Relaxed structures: HfSe3

Biaxial strain was applied to HfSe3 in the (010) plane. Positive strain is tensile. The atoms and the rest of the lattice relaxed, so that the only stress is the imposed one.

HfSe3 (Cmcm), relaxed in HSE06+D3 (VASP):
{"group": "Cmcm", "cell": {"a": 5.365, "b": 19.332, "c": 3.71}, "sites": [["Hf", "4c", 0, 0.1743, 0.75], ["Se", "4c", 0, 0.2755, 0.25], ["Se", "8g", 0.2185, 0.0915, 0.25]]}

HfSe3 (Cmcm), -1% biaxial strain in the (010) plane, relaxed in HSE06+D3 (VASP):
{"group": "Cmcm", "cell": {"a": 5.311, "b": 19.407, "c": 3.674}, "sites": [["Hf", "4c", 0, 0.174, 0.75], ["Se", "4c", 0, 0.2754, 0.25], ["Se", "8g", 0.2208, 0.091, 0.25]]}

HfSe3 (Cmcm), -1% biaxial strain in the (010) plane, relaxed in rev-vdW-DF2 (VASP):
{"group": "Cmcm", "cell": {"a": 5.334, "b": 19.028, "c": 3.678}, "sites": [["Hf", "4c", 0, 0.1713, 0.75], ["Se", "4c", 0, 0.2767, 0.25], ["Se", "8g", 0.2272, 0.0868, 0.25]]}

HfSe3 (Cmcm), -1% biaxial strain in the (010) plane, relaxed in r2SCAN+D3(BJ) (VASP):
{"group": "Cmcm", "cell": {"a": 5.337, "b": 19.115, "c": 3.68}, "sites": [["Hf", "4c", 0, 0.1728, 0.75], ["Se", "4c", 0, 0.276, 0.25], ["Se", "8g", 0.2209, 0.0883, 0.25]]}

HfSe3 (Cmcm), -0.5% biaxial strain in the (010) plane, relaxed in HSE06+D3 (VASP):
{"group": "Cmcm", "cell": {"a": 5.338, "b": 19.356, "c": 3.692}, "sites": [["Hf", "4c", 0, 0.1741, 0.75], ["Se", "4c", 0, 0.2755, 0.25], ["Se", "8g", 0.2196, 0.0912, 0.25]]}

HfSe3 (Cmcm), -0.5% biaxial strain in the (010) plane, relaxed in rev-vdW-DF2 (VASP):
{"group": "Cmcm", "cell": {"a": 5.361, "b": 19.009, "c": 3.696}, "sites": [["Hf", "4c", 0, 0.1717, 0.75], ["Se", "4c", 0, 0.2767, 0.25], ["Se", "8g", 0.2255, 0.0873, 0.25]]}

HfSe3 (Cmcm), -0.5% biaxial strain in the (010) plane, relaxed in r2SCAN+D3(BJ) (VASP):
{"group": "Cmcm", "cell": {"a": 5.364, "b": 19.065, "c": 3.699}, "sites": [["Hf", "4c", 0, 0.1729, 0.75], ["Se", "4c", 0, 0.276, 0.25], ["Se", "8g", 0.2198, 0.0884, 0.25]]}

HfSe3 (Cmcm), +0.5% biaxial strain in the (010) plane, relaxed in HSE06+D3 (VASP):
{"group": "Cmcm", "cell": {"a": 5.392, "b": 19.284, "c": 3.729}, "sites": [["Hf", "4c", 0, 0.1744, 0.75], ["Se", "4c", 0, 0.2755, 0.25], ["Se", "8g", 0.2174, 0.0916, 0.25]]}

HfSe3 (Cmcm), +0.5% biaxial strain in the (010) plane, relaxed in rev-vdW-DF2 (VASP):
{"group": "Cmcm", "cell": {"a": 5.415, "b": 18.938, "c": 3.733}, "sites": [["Hf", "4c", 0, 0.1723, 0.75], ["Se", "4c", 0, 0.2768, 0.25], ["Se", "8g", 0.2225, 0.0878, 0.25]]}

HfSe3 (Cmcm), +0.5% biaxial strain in the (010) plane, relaxed in r2SCAN+D3(BJ) (VASP):
{"group": "Cmcm", "cell": {"a": 5.418, "b": 18.987, "c": 3.736}, "sites": [["Hf", "4c", 0, 0.1732, 0.75], ["Se", "4c", 0, 0.2761, 0.25], ["Se", "8g", 0.2175, 0.0889, 0.25]]}

HfSe3 (Cmcm), +1% biaxial strain in the (010) plane, relaxed in HSE06+D3 (VASP):
{"group": "Cmcm", "cell": {"a": 5.419, "b": 19.244, "c": 3.748}, "sites": [["Hf", "4c", 0, 0.1745, 0.75], ["Se", "4c", 0, 0.2755, 0.25], ["Se", "8g", 0.2163, 0.0918, 0.25]]}

HfSe3 (Cmcm), +1% biaxial strain in the (010) plane, relaxed in rev-vdW-DF2 (VASP):
{"group": "Cmcm", "cell": {"a": 5.442, "b": 18.891, "c": 3.752}, "sites": [["Hf", "4c", 0, 0.1724, 0.75], ["Se", "4c", 0, 0.2768, 0.25], ["Se", "8g", 0.2213, 0.088, 0.25]]}

HfSe3 (Cmcm), +1% biaxial strain in the (010) plane, relaxed in r2SCAN+D3(BJ) (VASP):
{"group": "Cmcm", "cell": {"a": 5.445, "b": 18.944, "c": 3.755}, "sites": [["Hf", "4c", 0, 0.1733, 0.75], ["Se", "4c", 0, 0.2761, 0.25], ["Se", "8g", 0.2164, 0.089, 0.25]]}

HfSe3 (Cmcm), +1% biaxial strain in the (010) plane, other dimensions held, relaxed in HSE06+D3 (VASP):
{"group": "Cmcm", "cell": {"a": 5.419, "b": 19.32, "c": 3.748}, "sites": [["Hf", "4c", 0, 0.1747, 0.75], ["Se", "4c", 0, 0.2754, 0.25], ["Se", "8g", 0.2163, 0.0923, 0.25]]}

HfSe3 (Cmcm), +1% biaxial strain in the (010) plane, other dimensions held, relaxed in rev-vdW-DF2 (VASP):
{"group": "Cmcm", "cell": {"a": 5.442, "b": 18.972, "c": 3.752}, "sites": [["Hf", "4c", 0, 0.1726, 0.75], ["Se", "4c", 0, 0.2767, 0.25], ["Se", "8g", 0.2212, 0.0885, 0.25]]}

HfSe3 (Cmcm), +1% biaxial strain in the (010) plane, other dimensions held, relaxed in r2SCAN+D3(BJ) (VASP):
{"group": "Cmcm", "cell": {"a": 5.445, "b": 19.04, "c": 3.755}, "sites": [["Hf", "4c", 0, 0.1735, 0.75], ["Se", "4c", 0, 0.2759, 0.25], ["Se", "8g", 0.2164, 0.0896, 0.25]]}
